Relaxed structures: Ga5AlN6

In Ga5AlN6, every Al atom was replaced by Sc, Y or In. Each began in the structure of Ga5AlN6, and the atoms and the lattice relaxed within its symmetry.

Ga5ScN6 (Cm), held on the lattice of Ga5AlN6, relaxed in PBEsol (VASP):
{"group": "Cm", "cell": {"a": 11.681, "b": 3.17, "c": 7.529, "beta": 105.19}, "sites": [["Ga", "2a", 0.0548, 0.5, 0.1139], ["Ga", "2a", 0.2236, 0, 0.4389], ["Ga", "2a", 0.2798, 0, 0.0586], ["Ga", "2a", 0.389, 0.5, 0.7813], ["Ga", "2a", 0.4426, 0.5, 0.3855], ["N", "2a", 0.0955, 0, 0.5517], ["N", "2a", 0.1519, 0, 0.1783], ["N", "2a", 0.2701, 0.5, 0.9143], ["N", "2a", 0.3193, 0.5, 0.5162], ["N", "2a", 0.4293, 0, 0.2386], ["N", "2a", 0.4815, 0, 0.8536], ["Sc", "2a", 0.1125, 0.5, 0.7192]]}
